Nb2H (C2/m)

This crystal was built from V2H (C2/m) by replacing V by Nb.

Our DFT code relaxed the cell in r2SCAN, with our DFT code's soft PAW datasets, plane waves to 500 eV, Gaussian smearing of 0.1 eV. A copy was also relaxed with the hybrid HSE06 (our DFT code).

Computing times, on virtual CPUs of a shared AMD EPYC server
Method | k-points | One run
r2SCAN (our DFT code) | 16×16×9 | 51 s on 1 CPU
r2SCAN (VASP) | 16×16×9 | not given
r2SCAN+SOC (our DFT code) | 16×16×9 | 50 s on 2 CPUs
HSE06 (our DFT code) | 13×13×7 | 26 s on 4 CPUs
HSEsol (our DFT code) | 13×13×7 | 25 s on 4 CPUs
RPA@r2SCAN (VASP) | n/a | not given
PBEsol+DMFT (w2dynamics) | 14×14×8 | not given
One run is the wall time to compute the 3-atom cell from scratch, at fixed geometry with those k-points, plus any analysis of its bands, orbitals and charges, which differs between methods. The RPA's time for a cell covers about twenty starts of its program, on the primitive cell and several k-meshes, which count as one run. DMFT's k-points and times are for primitive cells, which can have fewer atoms, and one run covers its bands and all the iterations of its loop.

A machine-learned potential finds that this structure, once disturbed, distorts and gains at least 36 meV per atom. The plasma energy is the unscreened one, from the bands' slopes on the Fermi surface, which was sampled on a fine grid of its own, and not on the k-mesh. It is not the plasmon's energy, which is shifted by transitions between bands. Among metals that have been measured, Drude fits to optical data mostly come within 10% of such values for simple and noble metals. They are up to about 40% lower for transition metals and their compounds, and lower still for strongly correlated ones. The mean over directions is a root mean square. The product ρλ of resistivity and mean free path follows from the Fermi surface alone, which was sampled on a fine grid of its own, and not on the k-mesh. It assumes one mean free path λ for all electrons, and gives neither ρ nor λ by itself. The smaller it is, the less resistivity a thin film's or wire's surfaces add. As a guide to real films it is rough: among metals that have been measured, fits to resistivity against thickness match it for some, and are larger for most, at times tenfold. The mean over directions is a harmonic one. HSE06 tends to make a metal's bands too wide and its moments too large, so a GGA is often nearer to measurement.

The crystal is monoclinic, C2/m (No. 12), with a = 4.856 Å, b = 3.258 Å, c = 4.893 Å, β = 96.9°. Its sites are H 2a (0, 0, 0); Nb 4i (0.733, 0, 0.263).

Property | Method and value
Formation energy (eV/atom) | r2SCAN gives −0.159, HSE06 gives −0.199
Volume per atom (Å³) | r2SCAN gives 12.81, HSE06 gives 12.65
Drude plasma energy (mean over directions), in eV | r2SCAN gives 6.39
Resistivity times mean free path, ρλ (mean over directions), in 10⁻¹⁶ Ω m² | r2SCAN gives 8.18

It has no band gap in r2SCAN, and the states at the Fermi level are mainly Nb d. It has none in HSE06 or HSEsol either. Dynamical mean-field theory (PBEsol+DMFT in w2dynamics; U = 3 eV and J = 0.48 eV on Nb d) describes the paramagnet at 600 K. Such results depend on U and J. The paramagnet is a Fermi liquid. It has a mass enhancement of 1.1 and no large unscreened d moment.

At 0 K, PBEsol in our DFT code finds it unstable, with imaginary vibration at the zone centre (down to 329i cm⁻¹). The RPA's numerical error is about 5 meV per atom in a crystal with a clear gap and 15 in one without, or at times three times that, so it doesn't resolve smaller differences. In RPA@r2SCAN (VASP), at the r2SCAN geometry, this crystal's formation energy from the elements is −0.124 eV/atom.